Relaxed structures: MnTaN2

In MnTaN2, every Mn atom was replaced by Fe, Co, Ni or Zn. Each began in the structure of MnTaN2, and the atoms and the lattice relaxed within its symmetry.

ZnTaN2 (P-6m2), held on the lattice of MnTaN2, relaxed in PBE (VASP):
{"group": "P-6m2", "cell": {"a": 2.912, "c": 5.442}, "sites": [["N", "2i", "2/3", "1/3", 0.2393], ["Ta", "1a", 0, 0, 0], ["Zn", "1b", 0, 0, 0.5]]}
